Relaxed structures: Y2Pt4Ga3Si

In Y2Pt4Ga3Si, one Ga atom in 9 (4-fold site) was replaced by In or Pb. All runs used one cell of 30 atoms, in which the atoms and the lattice relaxed.

Y2Pt4Ga3Si (C222), relaxed in r2SCAN:
{"group": "C222", "cell": {"a": 5.861, "b": 5.862, "c": 10.463}, "sites": [["Ga", "2c", 0, 0.5, 0.5], ["Ga", "4k", 0.25, 0.25, 0.8625], ["Pt", "2a", 0, 0, 0], ["Pt", "2b", 0, 0.5, 0], ["Pt", "4k", 0.25, 0.25, 0.6286], ["Si", "2d", 0, 0, 0.5], ["Y", "4k", 0.25, 0.25, 0.2579]]}

Y2Pt4Ga3Si (started in C222), relaxed in PBEsol (doubtful: it relaxed to a cell whose proportions differ from the given one's by over 8%):
{"group": "P-4m2", "cell": {"a": 4.118, "c": 10.433}, "sites": [["Ga", "1c", 0.5, 0.5, 0.5], ["Ga", "2g", 0, 0.5, 0.1382], ["Pt", "1a", 0, 0, 0], ["Pt", "1b", 0.5, 0.5, 0], ["Pt", "2g", 0, 0.5, 0.3712], ["Si", "1d", 0, 0, 0.5], ["Y", "2g", 0, 0.5, 0.7425]]}

Y2Pt4Ga3Si (C222), relaxed in HSE06:
{"group": "C222", "cell": {"a": 5.85, "b": 5.853, "c": 10.496}, "sites": [["Ga", "2c", 0, 0.5, 0.5], ["Ga", "4k", 0.25, 0.25, 0.8626], ["Pt", "2a", 0, 0, 0], ["Pt", "2b", 0, 0.5, 0], ["Pt", "4k", 0.25, 0.25, 0.6287], ["Si", "2d", 0, 0, 0.5], ["Y", "4k", 0.25, 0.25, 0.2601]]}

Y2Pt4Ga3Si (C222), relaxed in HSE12s:
{"group": "C222", "cell": {"a": 5.846, "b": 5.849, "c": 10.477}, "sites": [["Ga", "2c", 0, 0.5, 0.5], ["Ga", "4k", 0.25, 0.25, 0.8628], ["Pt", "2a", 0, 0, 0], ["Pt", "2b", 0, 0.5, 0], ["Pt", "4k", 0.25, 0.25, 0.6286], ["Si", "2d", 0, 0, 0.5], ["Y", "4k", 0.25, 0.25, 0.2599]]}

In substituting for Ga (4-fold site) in Y2Pt4Ga3Si (C222), 1 in 9, relaxed in r2SCAN:
{"group": "C222", "cell": {"a": 5.868, "b": 17.609, "c": 10.58}, "sites": [["Ga", "4h", 0, 0.1689, 0.5], ["Ga", "4k", 0.25, 0.25, 0.1371], ["Ga", "8l", 0.2493, 0.4165, 0.8648], ["In", "2c", 0, 0.5, 0.5], ["Pt", "2a", 0, 0, 0], ["Pt", "2b", 0, 0.5, 0], ["Pt", "4g", 0, 0.167, 0], ["Pt", "4g", 0, 0.3327, 0], ["Pt", "4k", 0.25, 0.25, 0.369], ["Pt", "8l", 0.2373, 0.0872, 0.6347], ["Si", "2d", 0, 0, 0.5], ["Si", "4h", 0, 0.3323, 0.5], ["Y", "4k", 0.25, 0.25, 0.7444], ["Y", "8l", 0.2491, 0.0843, 0.2529]]}

In substituting for Ga (4-fold site) in Y2Pt4Ga3Si (C222), 1 in 9, relaxed in PBEsol (doubtful: it relaxed to a cell whose proportions differ from the given one's by over 8%):
{"group": "C222", "cell": {"a": 5.829, "b": 17.487, "c": 10.557}, "sites": [["Ga", "4h", 0, 0.1691, 0.5], ["Ga", "4k", 0.25, 0.25, 0.1376], ["Ga", "8l", 0.2493, 0.4166, 0.864], ["In", "2c", 0, 0.5, 0.5], ["Pt", "2a", 0, 0, 0], ["Pt", "2b", 0, 0.5, 0], ["Pt", "4g", 0, 0.1669, 0], ["Pt", "4g", 0, 0.3328, 0], ["Pt", "4k", 0.25, 0.25, 0.3685], ["Pt", "8l", 0.2372, 0.0873, 0.6348], ["Si", "2d", 0, 0, 0.5], ["Si", "4h", 0, 0.3324, 0.5], ["Y", "4k", 0.25, 0.25, 0.7451], ["Y", "8l", 0.2496, 0.0842, 0.2527]]}

In substituting for Ga (4-fold site) in Y2Pt4Ga3Si (C222), 1 in 9, relaxed in HSE06:
{"group": "C222", "cell": {"a": 5.856, "b": 17.576, "c": 10.616}, "sites": [["Ga", "4h", 0, 0.1685, 0.5], ["Ga", "4k", 0.25, 0.25, 0.1374], ["Ga", "8l", 0.2496, 0.4164, 0.8649], ["In", "2c", 0, 0.5, 0.5], ["Pt", "2a", 0, 0, 0], ["Pt", "2b", 0, 0.5, 0], ["Pt", "4g", 0, 0.1671, 0], ["Pt", "4g", 0, 0.3327, 0], ["Pt", "4k", 0.25, 0.25, 0.3692], ["Pt", "8l", 0.2377, 0.087, 0.635], ["Si", "2d", 0, 0, 0.5], ["Si", "4h", 0, 0.3324, 0.5], ["Y", "4k", 0.25, 0.25, 0.7417], ["Y", "8l", 0.2497, 0.0843, 0.2552]]}

In substituting for Ga (4-fold site) in Y2Pt4Ga3Si (C222), 1 in 9, relaxed in HSE12s:
{"group": "C222", "cell": {"a": 5.852, "b": 17.564, "c": 10.598}, "sites": [["Ga", "4h", 0, 0.1685, 0.5], ["Ga", "4k", 0.25, 0.25, 0.1371], ["Ga", "8l", 0.2496, 0.4164, 0.8651], ["In", "2c", 0, 0.5, 0.5], ["Pt", "2a", 0, 0, 0], ["Pt", "2b", 0, 0.5, 0], ["Pt", "4g", 0, 0.1671, 0], ["Pt", "4g", 0, 0.3327, 0], ["Pt", "4k", 0.25, 0.25, 0.3693], ["Pt", "8l", 0.2378, 0.087, 0.635], ["Si", "2d", 0, 0, 0.5], ["Si", "4h", 0, 0.3324, 0.5], ["Y", "4k", 0.25, 0.25, 0.7419], ["Y", "8l", 0.2497, 0.0843, 0.255]]}

Pb substituting for Ga (4-fold site) in Y2Pt4Ga3Si (C222), 1 in 9, relaxed in r2SCAN:
{"group": "C222", "cell": {"a": 5.888, "b": 17.689, "c": 10.585}, "sites": [["Ga", "4h", 0, 0.1701, 0.5], ["Ga", "4k", 0.25, 0.25, 0.1356], ["Ga", "8l", 0.2491, 0.4168, 0.8655], ["Pb", "2c", 0, 0.5, 0.5], ["Pt", "2a", 0, 0, 0], ["Pt", "2b", 0, 0.5, 0], ["Pt", "4g", 0, 0.1667, 0], ["Pt", "4g", 0, 0.3328, 0], ["Pt", "4k", 0.25, 0.25, 0.3675], ["Pt", "8l", 0.2328, 0.0892, 0.6355], ["Si", "2d", 0, 0, 0.5], ["Si", "4h", 0, 0.3294, 0.5], ["Y", "4k", 0.25, 0.25, 0.7478], ["Y", "8l", 0.2477, 0.0851, 0.2495]]}

Pb substituting for Ga (4-fold site) in Y2Pt4Ga3Si (C222), 1 in 9, relaxed in PBEsol (doubtful: it relaxed to a cell whose proportions differ from the given one's by over 8%):
{"group": "C222", "cell": {"a": 5.841, "b": 17.55, "c": 10.579}, "sites": [["Ga", "4h", 0, 0.1701, 0.5], ["Ga", "4k", 0.25, 0.25, 0.1365], ["Ga", "8l", 0.249, 0.4168, 0.8647], ["Pb", "2c", 0, 0.5, 0.5], ["Pt", "2a", 0, 0, 0], ["Pt", "2b", 0, 0.5, 0], ["Pt", "4g", 0, 0.1668, 0], ["Pt", "4g", 0, 0.3328, 0], ["Pt", "4k", 0.25, 0.25, 0.3671], ["Pt", "8l", 0.2328, 0.0892, 0.636], ["Si", "2d", 0, 0, 0.5], ["Si", "4h", 0, 0.3297, 0.5], ["Y", "4k", 0.25, 0.25, 0.7481], ["Y", "8l", 0.2483, 0.0848, 0.2491]]}

Pb substituting for Ga (4-fold site) in Y2Pt4Ga3Si (C222), 1 in 9, relaxed in HSE06:
{"group": "C222", "cell": {"a": 5.869, "b": 17.627, "c": 10.635}, "sites": [["Ga", "4h", 0, 0.1695, 0.5], ["Ga", "4k", 0.25, 0.25, 0.1362], ["Ga", "8l", 0.2494, 0.4166, 0.8653], ["Pb", "2c", 0, 0.5, 0.5], ["Pt", "2a", 0, 0, 0], ["Pt", "2b", 0, 0.5, 0], ["Pt", "4g", 0, 0.1669, 0], ["Pt", "4g", 0, 0.3328, 0], ["Pt", "4k", 0.25, 0.25, 0.3679], ["Pt", "8l", 0.2336, 0.0886, 0.6358], ["Si", "2d", 0, 0, 0.5], ["Si", "4h", 0, 0.3296, 0.5], ["Y", "4k", 0.25, 0.25, 0.745], ["Y", "8l", 0.2486, 0.085, 0.2518]]}

Pb substituting for Ga (4-fold site) in Y2Pt4Ga3Si (C222), 1 in 9, relaxed in HSE12s:
{"group": "C222", "cell": {"a": 5.864, "b": 17.617, "c": 10.617}, "sites": [["Ga", "4h", 0, 0.1693, 0.5], ["Ga", "4k", 0.25, 0.25, 0.1361], ["Ga", "8l", 0.2495, 0.4166, 0.8656], ["Pb", "2c", 0, 0.5, 0.5], ["Pt", "2a", 0, 0, 0], ["Pt", "2b", 0, 0.5, 0], ["Pt", "4g", 0, 0.167, 0], ["Pt", "4g", 0, 0.3328, 0], ["Pt", "4k", 0.25, 0.25, 0.3681], ["Pt", "8l", 0.234, 0.0885, 0.6357], ["Si", "2d", 0, 0, 0.5], ["Si", "4h", 0, 0.3296, 0.5], ["Y", "4k", 0.25, 0.25, 0.745], ["Y", "8l", 0.2486, 0.0849, 0.2518]]}
